Computed properties of MgFePd6 (I4mm)

MgFePd6 was derived from MgMnPd6 (I4mm) by replacing Mn by Fe.

How was it computed?
We optimised the atoms and lattice with plane-wave r2SCAN in VASP, keeping the symmetry. We then ran BEEF-vdW (VASP) on the result. For comparison we relaxed it with PBEsol (VASP) and the machine-learned potential PET-OMat-S.

Computing times, on virtual CPUs of a shared AMD EPYC server
Method | k-points | One run
r2SCAN (VASP) | 10×10×10 | not given
r2SCAN (GPAW) | 10×10×10 | 86 min on 8 CPUs
PBEsol (VASP) | 10×10×10 | not given
BEEF-vdW (VASP) | 10×10×10 | not given
PET-OMat-S | n/a | under 1 s on 1 CPU
PBEsol+DMFT (w2dynamics) | 10×10×10 | not given
One run is the wall time to compute the 8-atom cell from scratch, at fixed geometry with those k-points, plus any analysis of its bands, orbitals and charges, which differs between methods. DMFT's k-points and times are for primitive cells, which can have fewer atoms, and one run covers its bands and all the iterations of its loop.

BEEF-vdW is a GGA with nonlocal correlation for dispersion forces, fitted with surface chemistry in mind. The density of states is a broadened average over interpolated bands, and can be 20% or more from the value at the Fermi level itself. The spins were started parallel, and another order may lie lower.

What does the calculation predict?
Formation energy (eV/atom): r2SCAN gives −0.313, PBEsol gives −0.266, PET-OMat-S gives −0.295
Spin moment per atom (μB): r2SCAN gives 0.61, PBEsol gives 0.57, BEEF-vdW gives 0.57
Volume per atom (Å³): r2SCAN gives 14.84, PBEsol gives 14.45, PET-OMat-S gives 15.15
Bulk modulus (GPa): PET-OMat-S gives 137
Density of states at E_F (states/eV per atom): r2SCAN gives 0.71, PBEsol gives 0.91, BEEF-vdW gives 0.86

It has no band gap in r2SCAN, and the states at the Fermi level are mainly Pd d. Dynamical mean-field theory (PBEsol+DMFT in w2dynamics; U = 6.6 eV and J = 0.82 eV on Fe d; U = 5.1 eV and J = 0.7 eV on Pd d) describes the paramagnet at 600 K. Such results depend on U and J. The paramagnet is a metal whose carriers scatter strongly off the large moments of Fe, so no mass enhancement is given. It has unscreened d moments of up to 3.1 μB.

What is known of its stability?
At 0 K, PET-OMat-S finds no imaginary vibration in a supercell of 32 atoms.

Where are the atoms?
The crystal is tetragonal (I4mm). Its primitive cell in extended XYZ format, in Å:
8
Lattice="0 -3.9221 0 -3.9221 0 0 1.9611 -1.9611 -7.7173" pbc="T T T"
Mg 0 -3.922 -0.004
Fe -1.961 -1.961 -3.885
Pd -1.961 -1.961 -0.019
Pd 0 -3.922 -3.871
Pd -1.961 -3.922 -5.737
Pd 0 -1.961 -5.737
Pd -1.961 -3.922 -2.004
Pd 0 -1.961 -2.004